Relaxed structures: CuAsS

In CuAsS, one As atom in 16 was replaced by P, Sn or Pb. All runs used one cell of 48 atoms, in which the atoms and the lattice relaxed.

P substituting for As in CuAsS (Pnma), 1 in 16, relaxed in r2SCAN:
48
Lattice="-0.0015 7.5184 5.3987 -0.0015 -7.5184 5.3987 11.3234 0 -0.0031" pbc="T T T"
As 5.81 0.94 0.815
S 9.499 0.94 0.983
S 3.748 0.94 1.766
P 0.107 0.94 1.904
Cu 7.642 -2.835 2.333
Cu 7.647 0.94 2.326
Cu 3.686 -0.945 3.052
Cu 3.686 2.824 3.052
As 11.181 -4.692 3.518
As 11.167 -0.884 3.465
As 11.167 2.764 3.465
S 7.581 -4.708 3.649
S 7.566 -0.944 3.619
S 7.566 2.824 3.619
S 1.892 -0.932 4.443
S 1.892 2.811 4.443
S 1.903 -4.731 4.487
As 5.513 -4.697 4.583
As 5.507 -0.942 4.573
As 5.507 2.821 4.573
Cu 9.362 -0.923 5.008
Cu 9.362 2.803 5.008
Cu 9.369 -4.702 5.052
Cu 9.369 6.582 5.052
Cu 1.97 -2.818 5.735
Cu 1.97 4.698 5.735
Cu 1.97 0.94 5.756
Cu 1.828 -6.579 5.905
As 5.812 -2.812 6.218
As 5.813 0.94 6.209
As 5.812 4.691 6.218
S 9.423 -2.801 6.318
S 9.418 0.94 6.33
S 9.423 4.681 6.318
S 3.747 -2.808 7.157
S 3.754 0.94 7.161
S 3.747 4.687 7.157
As 0.157 -2.831 7.269
As 0.153 0.94 7.281
As 0.157 4.711 7.269
Cu 7.641 -2.804 7.732
Cu 7.632 0.94 7.733
Cu 3.682 -0.934 8.472
Cu 3.682 2.813 8.472
As 11.179 -0.947 8.917
S 7.579 -0.931 9.047
S 1.902 -0.907 9.886
As 5.511 -0.942 9.982

P substituting for As in CuAsS (Pnma), 1 in 16, relaxed in PBEsol:
48
Lattice="-0.0023 7.4886 5.3475 -0.0023 -7.4886 5.3475 11.2366 0 -0.0048" pbc="T T T"
As 5.778 0.936 0.811
S 9.412 0.936 0.959
S 3.704 0.936 1.762
P 0.118 0.936 1.882
Cu 7.601 -2.824 2.329
Cu 7.606 0.936 2.318
Cu 3.641 -0.943 3.003
Cu 3.641 2.815 3.003
As 11.065 -0.878 3.431
As 11.065 2.75 3.431
As 11.081 -4.672 3.488
S 7.538 -4.689 3.603
S 7.521 -0.94 3.57
S 7.521 2.812 3.57
S 1.889 -0.928 4.412
S 1.889 2.8 4.412
S 1.902 -4.716 4.458
As 5.457 -4.677 4.534
As 5.45 -0.938 4.523
As 5.45 2.81 4.523
Cu 9.283 -4.685 5.024
Cu 9.274 -0.92 4.977
Cu 9.274 2.792 4.977
Cu 9.283 6.557 5.024
Cu 1.968 -2.808 5.659
Cu 1.969 0.936 5.683
Cu 1.968 4.68 5.659
Cu 1.831 -6.553 5.829
As 5.78 -2.8 6.165
S 9.337 -2.789 6.245
As 5.781 0.936 6.154
As 5.78 4.672 6.165
S 9.337 4.661 6.245
S 9.33 0.936 6.257
S 3.701 -2.795 7.1
S 3.71 0.936 7.105
S 3.701 4.667 7.1
As 0.17 -2.82 7.196
As 0.164 0.936 7.208
As 0.17 4.693 7.196
Cu 7.599 -2.792 7.676
Cu 7.588 0.936 7.679
Cu 3.636 -0.93 8.374
Cu 3.636 2.802 8.374
As 11.078 -0.944 8.835
S 7.536 -0.928 8.95
S 1.9 -0.9 9.805
As 5.454 -0.94 9.881

P substituting for As in CuAsS (Pnma), 1 in 16, relaxed in HSE06:
48
Lattice="-0.0006 7.5305 5.4649 -0.0006 -7.5305 5.4649 11.3819 0 -0.0013" pbc="T T T"
As 5.831 0.941 0.811
S 9.573 0.941 1.039
S 3.795 0.941 1.746
P 0.101 0.941 1.946
Cu 7.679 -2.84 2.387
Cu 7.683 0.941 2.382
Cu 3.71 -0.947 3.065
Cu 3.71 2.829 3.065
As 11.246 -4.698 3.546
As 11.235 -0.885 3.495
As 11.235 2.767 3.495
S 7.593 -4.715 3.737
S 7.579 -0.946 3.708
S 7.579 2.829 3.708
S 1.887 -4.74 4.499
S 1.877 -0.931 4.455
S 1.877 2.814 4.455
As 5.544 -0.943 4.647
As 5.544 2.826 4.647
As 5.55 -4.705 4.657
Cu 9.419 -4.71 5.138
Cu 9.413 -0.924 5.096
Cu 9.413 2.807 5.096
Cu 9.419 6.592 5.138
Cu 1.979 -2.824 5.778
Cu 1.98 0.941 5.804
Cu 1.979 4.706 5.778
Cu 1.834 -6.589 5.953
As 5.835 -2.817 6.278
As 5.836 0.941 6.269
As 5.835 4.7 6.278
S 9.499 -2.806 6.438
S 9.499 4.689 6.438
S 9.493 0.941 6.452
S 3.795 -2.812 7.202
S 3.803 0.941 7.206
S 3.795 4.695 7.202
As 0.151 -2.838 7.374
As 0.146 0.941 7.387
As 0.151 4.721 7.374
Cu 7.678 -2.808 7.852
Cu 7.669 0.941 7.853
Cu 3.706 -0.936 8.552
Cu 3.706 2.818 8.552
As 11.246 -0.95 9.01
S 7.592 -0.933 9.202
S 1.887 -0.908 9.964
As 5.549 -0.943 10.122

Sn substituting for As in CuAsS (Pnma), 1 in 16, relaxed in r2SCAN:
48
Lattice="-0.0075 7.5722 5.4245 -0.0075 -7.5722 5.4245 11.3601 0 -0.0158" pbc="T T T"
As 5.846 0.947 0.833
S 9.278 0.947 0.83
S 3.758 0.947 1.74
Sn 0.197 0.947 1.804
Cu 7.651 -2.803 2.345
Cu 7.643 0.947 2.393
Cu 3.678 -0.917 3.081
Cu 3.678 2.81 3.081
As 11.198 -4.744 3.507
S 7.565 -4.711 3.592
As 11.197 -1.019 3.574
As 11.197 2.912 3.574
S 7.589 -0.943 3.669
S 7.589 2.836 3.669
S 1.922 -4.691 4.446
S 1.917 -0.972 4.531
S 1.917 2.865 4.531
As 5.526 -4.747 4.592
As 5.517 -0.943 4.604
As 5.517 2.836 4.604
Cu 9.353 -4.723 5.011
Cu 9.353 6.616 5.011
Cu 9.367 -0.987 5.097
Cu 9.367 2.88 5.097
Cu 2.109 -6.626 5.615
Cu 1.977 -2.856 5.829
Cu 1.976 0.947 5.774
Cu 1.977 4.749 5.829
As 5.826 -2.855 6.229
As 5.825 0.947 6.242
As 5.826 4.748 6.229
S 9.446 0.947 6.338
S 9.434 -2.88 6.375
S 9.434 4.773 6.375
S 3.78 -2.868 7.213
S 3.765 0.947 7.199
S 3.78 4.761 7.213
As 0.146 0.947 7.317
As 0.136 -2.834 7.354
As 0.136 4.728 7.354
Cu 7.643 -2.876 7.769
Cu 7.663 0.947 7.766
Cu 3.7 -0.958 8.465
Cu 3.7 2.852 8.465
As 11.191 -0.935 8.931
S 7.557 -0.968 9.016
S 1.915 -0.988 9.871
As 5.519 -0.933 10.016

Sn substituting for As in CuAsS (Pnma), 1 in 16, relaxed in PBEsol:
48
Lattice="-0.0096 7.5287 5.3819 -0.0096 -7.5287 5.3819 11.2697 0 -0.0201" pbc="T T T"
As 5.816 0.941 0.837
S 9.185 0.941 0.81
S 3.707 0.941 1.733
Sn 0.208 0.941 1.778
Cu 7.601 -2.787 2.337
Cu 7.6 0.941 2.398
Cu 3.631 -0.91 3.039
Cu 3.631 2.792 3.039
S 7.518 -4.685 3.545
As 11.096 -4.716 3.481
As 11.093 -1.008 3.549
As 11.093 2.891 3.549
S 7.542 -0.941 3.628
S 7.542 2.823 3.628
S 1.922 -4.658 4.422
As 5.469 -4.725 4.549
S 1.914 -0.965 4.506
S 1.914 2.847 4.506
As 5.456 -0.938 4.561
As 5.456 2.82 4.561
Cu 9.261 -4.694 4.979
Cu 9.261 6.576 4.979
Cu 9.28 -0.979 5.069
Cu 9.28 2.861 5.069
Cu 2.108 -6.588 5.542
Cu 1.972 0.941 5.715
Cu 1.973 -2.839 5.771
Cu 1.973 4.721 5.771
As 5.789 -2.84 6.181
As 5.788 0.941 6.196
As 5.789 4.722 6.181
S 9.339 -2.865 6.308
S 9.353 0.941 6.272
S 9.339 4.747 6.308
S 3.734 -2.853 7.17
S 3.717 0.941 7.154
S 3.734 4.735 7.17
As 0.143 -2.82 7.29
As 0.156 0.941 7.255
As 0.143 4.702 7.29
Cu 7.592 -2.859 7.719
Cu 7.614 0.941 7.715
Cu 3.656 -0.953 8.383
Cu 3.656 2.835 8.383
S 7.509 -0.962 8.927
As 11.086 -0.931 8.863
S 1.913 -0.988 9.803
As 5.46 -0.922 9.931

Sn substituting for As in CuAsS (Pnma), 1 in 16, relaxed in HSE06:
48
Lattice="0.0022 7.6146 5.4862 0.0022 -7.6146 5.4862 11.3902 0 0.0044" pbc="T T T"
As 5.849 0.952 0.828
S 9.323 0.952 0.871
S 3.788 0.952 1.738
Sn 0.185 0.952 1.833
Cu 7.674 -2.817 2.412
Cu 7.666 0.952 2.444
Cu 3.701 -0.925 3.099
Cu 3.701 2.829 3.099
As 11.234 -4.775 3.549
As 11.249 -1.035 3.613
As 11.249 2.939 3.613
S 7.557 -4.735 3.684
S 7.597 -0.945 3.759
S 7.597 2.848 3.759
S 1.893 -4.719 4.472
S 1.906 -0.983 4.551
S 1.906 2.887 4.551
As 5.548 -4.769 4.675
As 5.554 -0.947 4.685
As 5.554 2.851 4.685
Cu 9.378 -4.745 5.114
Cu 9.378 6.649 5.114
Cu 9.412 -0.994 5.2
Cu 9.412 2.897 5.2
Cu 2.124 -6.663 5.657
Cu 1.992 0.952 5.805
Cu 1.996 -2.869 5.871
Cu 1.996 4.772 5.871
As 5.849 -2.868 6.293
As 5.848 0.952 6.307
As 5.849 4.772 6.293
S 9.506 -2.893 6.505
S 9.516 0.952 6.465
S 9.506 4.796 6.505
S 3.812 0.952 7.248
S 3.83 -2.881 7.267
S 3.83 4.785 7.267
As 0.156 0.952 7.419
As 0.148 -2.84 7.455
As 0.148 4.744 7.455
Cu 7.676 -2.894 7.899
Cu 7.697 0.952 7.899
Cu 3.719 -0.959 8.543
Cu 3.719 2.863 8.543
As 11.236 -0.936 9.036
S 7.559 -0.975 9.17
S 1.895 -0.992 9.958
As 5.55 -0.942 10.162

Pb substituting for As in CuAsS (Pnma), 1 in 16, relaxed in r2SCAN:
48
Lattice="-0.008 7.5907 5.4255 -0.008 -7.5907 5.4255 11.3705 0 -0.0169" pbc="T T T"
As 5.867 0.949 0.845
S 9.232 0.949 0.8
Pb 0.296 0.949 1.721
S 3.768 0.949 1.728
Cu 7.651 -2.802 2.349
Cu 7.666 0.949 2.419
Cu 3.673 -0.917 3.084
Cu 3.673 2.814 3.084
As 11.186 -4.762 3.502
S 7.559 -4.716 3.582
As 11.202 -1.037 3.593
As 11.202 2.935 3.593
S 7.593 -0.947 3.681
S 7.593 2.844 3.681
S 1.911 -4.665 4.439
S 1.917 -0.978 4.544
S 1.917 2.876 4.544
As 5.531 -4.761 4.597
As 5.517 -0.943 4.61
As 5.517 2.841 4.61
Cu 9.345 -4.736 5.011
Cu 9.345 6.634 5.011
Cu 9.372 -0.999 5.113
Cu 9.372 2.896 5.113
Cu 2.306 -6.642 5.414
Cu 1.972 0.949 5.775
Cu 1.97 -2.85 5.859
Cu 1.97 4.748 5.859
As 5.826 -2.863 6.231
As 5.825 0.949 6.247
As 5.826 4.76 6.231
S 9.449 0.949 6.342
S 9.435 -2.898 6.384
S 9.435 4.796 6.384
S 3.785 -2.878 7.225
S 3.764 0.949 7.204
S 3.785 4.776 7.225
As 0.14 0.949 7.32
As 0.123 -2.841 7.376
As 0.123 4.739 7.376
Cu 7.643 -2.891 7.775
Cu 7.665 0.949 7.772
Cu 3.702 -0.958 8.471
Cu 3.702 2.855 8.471
As 11.178 -0.931 8.927
S 7.551 -0.977 9.007
S 1.903 -1.028 9.864
As 5.523 -0.932 10.022

Pb substituting for As in CuAsS (Pnma), 1 in 16, relaxed in PBEsol:
48
Lattice="-0.0103 7.5442 5.3836 -0.0103 -7.5442 5.3836 11.2746 0 -0.0216" pbc="T T T"
S 9.131 0.943 0.779
As 5.838 0.943 0.851
Pb 0.297 0.943 1.692
S 3.717 0.943 1.722
Cu 7.596 -2.785 2.338
Cu 7.617 0.943 2.427
Cu 3.626 -0.908 3.043
Cu 3.626 2.794 3.043
S 7.508 -4.688 3.535
As 11.078 -4.732 3.475
As 11.095 -1.021 3.565
S 7.543 -0.946 3.641
S 7.543 2.832 3.641
As 11.095 2.907 3.565
S 1.908 -4.629 4.416
S 1.914 -0.97 4.519
S 1.914 2.856 4.519
As 5.471 -4.74 4.557
As 5.453 -0.937 4.566
As 5.453 2.823 4.566
Cu 9.25 -4.703 4.976
Cu 9.25 6.589 4.976
Cu 9.281 -0.988 5.083
Cu 9.281 2.874 5.083
Cu 2.297 -6.601 5.354
Cu 1.968 0.943 5.719
Cu 1.964 -2.831 5.805
Cu 1.964 4.717 5.805
As 5.786 -2.846 6.182
As 5.787 0.943 6.201
As 5.786 4.732 6.182
S 9.337 -2.881 6.315
S 9.354 0.943 6.277
S 9.337 4.767 6.315
S 3.737 -2.86 7.185
S 3.716 0.943 7.16
S 3.737 4.746 7.185
As 0.13 -2.826 7.312
As 0.152 0.943 7.259
As 0.13 4.712 7.312
Cu 7.586 -2.873 7.721
Cu 7.611 0.943 7.719
Cu 3.656 -0.95 8.394
Cu 3.656 2.836 8.394
S 7.497 -0.97 8.918
As 11.067 -0.926 8.858
S 1.898 -1.03 9.8
As 5.461 -0.918 9.94

Pb substituting for As in CuAsS (Pnma), 1 in 16, relaxed in HSE06:
48
Lattice="0.0007 7.6349 5.4862 0.0007 -7.6349 5.4862 11.4007 0 0.0013" pbc="T T T"
As 5.872 0.954 0.834
S 9.278 0.954 0.841
S 3.799 0.954 1.719
Pb 0.272 0.954 1.762
Cu 7.675 -2.814 2.414
Cu 7.689 0.954 2.469
Cu 3.695 -0.921 3.1
Cu 3.695 2.83 3.1
As 11.226 -4.794 3.544
As 11.252 -1.06 3.632
As 11.252 2.969 3.632
S 7.551 -4.741 3.669
S 7.599 -0.948 3.769
S 7.599 2.857 3.769
S 1.883 -4.699 4.464
S 1.906 -0.991 4.563
S 1.906 2.899 4.563
As 5.552 -4.786 4.676
As 5.553 -0.948 4.689
As 5.553 2.856 4.689
Cu 9.37 -4.762 5.111
Cu 9.37 6.671 5.111
Cu 9.414 -1.006 5.216
Cu 9.414 2.915 5.216
Cu 2.297 -6.681 5.474
Cu 1.986 0.954 5.802
Cu 1.99 -2.865 5.899
Cu 1.99 4.774 5.899
As 5.849 -2.877 6.291
As 5.847 0.954 6.31
As 5.849 4.786 6.291
S 9.507 -2.912 6.51
S 9.521 0.954 6.466
S 9.507 4.821 6.51
S 3.836 -2.893 7.278
S 3.811 0.954 7.252
S 3.836 4.802 7.278
As 0.151 0.954 7.422
As 0.135 -2.845 7.474
As 0.135 4.754 7.474
Cu 7.676 -2.912 7.901
Cu 7.699 0.954 7.903
Cu 3.719 -0.96 8.544
Cu 3.719 2.869 8.544
As 11.226 -0.932 9.03
S 7.552 -0.985 9.155
S 1.884 -1.027 9.95
As 5.553 -0.941 10.163
